Relaxed structures: ZrN

The amount of Cr in ZrN was varied, by putting it in place of one Zr atom in cells of 54, 32 and 16 atoms. In each cell the atoms and the lattice relaxed.

ZrN (Fm-3m), relaxed in optB88-vdW (VASP):
{"group": "Fm-3m", "cell": {"a": 4.597}, "sites": [["N", "4b", 0, 0, 0.5], ["Zr", "4a", 0, 0, 0]]}

ZrN (Fm-3m), relaxed in MS-B86bl (VASP):
{"group": "Fm-3m", "cell": {"a": 4.589}, "sites": [["N", "4b", 0, 0, 0.5], ["Zr", "4a", 0, 0, 0]]}

Cr substituting for Zr in ZrN (Fm-3m), 3.7% Cr, spin-polarized, relaxed in r2SCAN (our DFT code):
{"group": "Fm-3m", "cell": {"a": 13.724}, "sites": [["Cr", "4a", 0, 0, 0], ["N", "4b", 0, 0, 0.5], ["N", "24e", 0, 0, 0.1605], ["N", "32f", 0.1665, 0.1665, 0.1665], ["N", "48i", 0, 0.1667, 0.3333], ["Zr", "24e", 0, 0, 0.3344], ["Zr", "32f", 0.1668, 0.1668, 0.3332], ["Zr", "48h", 0, 0.1659, 0.1659]]}

Cr substituting for Zr in ZrN (Fm-3m), 3.7% Cr, spin-polarized, relaxed in PBEsol (our DFT code):
{"group": "Fm-3m", "cell": {"a": 13.616}, "sites": [["Cr", "4a", 0, 0, 0], ["N", "4b", 0, 0, 0.5], ["N", "24e", 0, 0, 0.1609], ["N", "32f", 0.1664, 0.1664, 0.1664], ["N", "48i", 0, 0.1668, 0.3332], ["Zr", "24e", 0, 0, 0.3341], ["Zr", "32f", 0.1668, 0.1668, 0.3332], ["Zr", "48h", 0, 0.1657, 0.1657]]}

Cr substituting for Zr in ZrN (Fm-3m), 3.7% Cr, spin-polarized, relaxed in HSE06 (our DFT code):
{"group": "Fm-3m", "cell": {"a": 13.651}, "sites": [["Cr", "4a", 0, 0, 0], ["N", "4b", 0, 0, 0.5], ["N", "24e", 0, 0, 0.1596], ["N", "32f", 0.1664, 0.1664, 0.1664], ["N", "48i", 0, 0.1665, 0.3335], ["Zr", "24e", 0, 0, 0.3343], ["Zr", "32f", 0.1669, 0.1669, 0.3331], ["Zr", "48h", 0, 0.1662, 0.1662]]}

Cr substituting for Zr in ZrN (Fm-3m), 6.25% Cr, spin-polarized, relaxed in r2SCAN (our DFT code):
{"group": "Im-3m", "cell": {"a": 9.132}, "sites": [["Cr", "2a", 0, 0, 0], ["N", "8c", 0.25, 0.25, 0.25], ["N", "12d", 0, 0.25, 0.5], ["N", "12e", 0, 0, 0.2408], ["Zr", "6b", 0, 0, 0.5], ["Zr", "24h", 0, 0.2501, 0.2501]]}

Cr substituting for Zr in ZrN (Fm-3m), 6.25% Cr, spin-polarized, relaxed in PBEsol (our DFT code):
{"group": "Im-3m", "cell": {"a": 9.061}, "sites": [["Cr", "2a", 0, 0, 0], ["N", "8c", 0.25, 0.25, 0.25], ["N", "12d", 0, 0.25, 0.5], ["N", "12e", 0, 0, 0.2417], ["Zr", "6b", 0, 0, 0.5], ["Zr", "24h", 0, 0.2496, 0.2496]]}

Cr substituting for Zr in ZrN (Fm-3m), 6.25% Cr, spin-polarized, relaxed in HSE06 (our DFT code):
{"group": "Im-3m", "cell": {"a": 9.085}, "sites": [["Cr", "2a", 0, 0, 0], ["N", "8c", 0.25, 0.25, 0.25], ["N", "12d", 0, 0.25, 0.5], ["N", "12e", 0, 0, 0.2397], ["Zr", "6b", 0, 0, 0.5], ["Zr", "24h", 0, 0.2506, 0.2506]]}

Cr substituting for Zr in ZrN (Fm-3m), 12.5% Cr, spin-polarized, relaxed in r2SCAN (our DFT code):
{"group": "Fm-3m", "cell": {"a": 9.085}, "sites": [["Cr", "4a", 0, 0, 0], ["N", "8c", 0.25, 0.25, 0.25], ["N", "24e", 0, 0, 0.2408], ["Zr", "4b", 0, 0, 0.5], ["Zr", "24d", 0, 0.25, 0.25]]}

Cr substituting for Zr in ZrN (Fm-3m), 12.5% Cr, spin-polarized, relaxed in PBEsol (our DFT code):
{"group": "Fm-3m", "cell": {"a": 9.006}, "sites": [["Cr", "4a", 0, 0, 0], ["N", "8c", 0.25, 0.25, 0.25], ["N", "24e", 0, 0, 0.245], ["Zr", "4b", 0, 0, 0.5], ["Zr", "24d", 0, 0.25, 0.25]]}

Cr substituting for Zr in ZrN (Fm-3m), 12.5% Cr, spin-polarized, relaxed in optB88-vdW (VASP):
{"group": "Fm-3m", "cell": {"a": 9.098}, "sites": [["Cr", "4a", 0, 0, 0], ["N", "8c", 0.25, 0.25, 0.25], ["N", "24e", 0, 0, 0.2468], ["Zr", "4b", 0, 0, 0.5], ["Zr", "24d", 0, 0.25, 0.25]]}

Cr substituting for Zr in ZrN (Fm-3m), 12.5% Cr, spin-polarized, relaxed in MS-B86bl (VASP):
{"group": "Fm-3m", "cell": {"a": 9.094}, "sites": [["Cr", "4a", 0, 0, 0], ["N", "8c", 0.25, 0.25, 0.25], ["N", "24e", 0, 0, 0.2414], ["Zr", "4b", 0, 0, 0.5], ["Zr", "24d", 0, 0.25, 0.25]]}

Cr substituting for Zr in ZrN (Fm-3m), 12.5% Cr, spin-polarized, relaxed in HSE06 (our DFT code):
{"group": "Fm-3m", "cell": {"a": 9.042}, "sites": [["Cr", "4a", 0, 0, 0], ["N", "8c", 0.25, 0.25, 0.25], ["N", "24e", 0, 0, 0.24], ["Zr", "4b", 0, 0, 0.5], ["Zr", "24d", 0, 0.25, 0.25]]}

Cr substituting for Zr in ZrN (Fm-3m), 12.5% Cr, spin-polarized, relaxed in LDA (SIESTA):
{"group": "Fm-3m", "cell": {"a": 8.967}, "sites": [["Cr", "4a", 0, 0, 0], ["N", "8c", 0.25, 0.25, 0.25], ["N", "24e", 0, 0, 0.2449], ["Zr", "4b", 0, 0, 0.5], ["Zr", "24d", 0, 0.25, 0.25]]}
